Computed properties of NaAu2Ni2P4 (P-3m1)

NaAu2Ni2P4 was modelled from NaAu2Cu2P4 (P-3m1; itself made from NaCu4S4 by substitution) by replacing Cu by Ni.

Structure relaxed by LDA in the program VASP. Relaxed separately: the machine-learned potential PET-OMat-S.

Computing times, on virtual CPUs of a shared server
Method | k-points | One run
LDA (VASP) | 9×9×3 | 7.3 min on 1 CPU
PET-OMat-S | n/a | under 1 s on 1 CPU
One run is the wall time to compute the 9-atom cell from scratch, at fixed geometry with those k-points, plus any analysis of its bands, orbitals and charges, which differs between methods.

A machine-learned potential finds that this structure, once disturbed, distorts and gains at least 93 meV per atom. The density of states is a broadened average over interpolated bands, and can be 20% or more from the value at the Fermi level itself. In a related crystal, the density of states at E_F still moved on a denser k-mesh. The properties listed below are for a state with no moment on Ni. The formation energy's elemental references include orthorhombic P.

Property | LDA | PET-OMat-S
Formation energy (eV/atom) | −0.101 | −0.122
Volume per atom (Å³) | 16.73 | 18.54
Density of states at E_F (states/eV per atom) | 0.49 | n/a

It has no band gap in LDA, and the states at the Fermi level are mainly Ni d and P p.

At 0 K, PET-OMat-S finds it unstable, with imaginary vibration at the zone centre (down to 36i cm⁻¹).

The crystal is trigonal (P-3m1). Its primitive cell in extended XYZ format, in Å:
9
Lattice="3.9451 0 0 -1.9726 3.4166 0 0 0 11.1712" pbc="T T T"
Na 0 0 5.586
P 0 0 10.115
P 0 0 1.056
P 1.973 1.139 8.025
P 0 2.278 3.147
Ni 1.973 1.139 10.246
Ni 0 2.278 0.926
Au 0 2.278 7.511
Au 1.973 1.139 3.66